Relaxed structures: TaAl

The crystal structure of TaAl was changed from CuPt type to P4/mmm or CsCl type. The composition was held, and the atoms and the lattice relaxed within each structure's symmetry.

TaAl (P4/mmm), relaxed in PBE (VASP):
{"group": "P4/mmm", "cell": {"a": 2.833, "c": 4.191}, "sites": [["Al", "1a", 0, 0, 0], ["Ta", "1d", 0.5, 0.5, 0.5]]}

TaAl (Pm-3m), unstable to distortion according to a learned potential, relaxed in PBE (VASP):
{"group": "Pm-3m", "cell": {"a": 3.225}, "sites": [["Al", "1b", 0.5, 0.5, 0.5], ["Ta", "1a", 0, 0, 0]]}
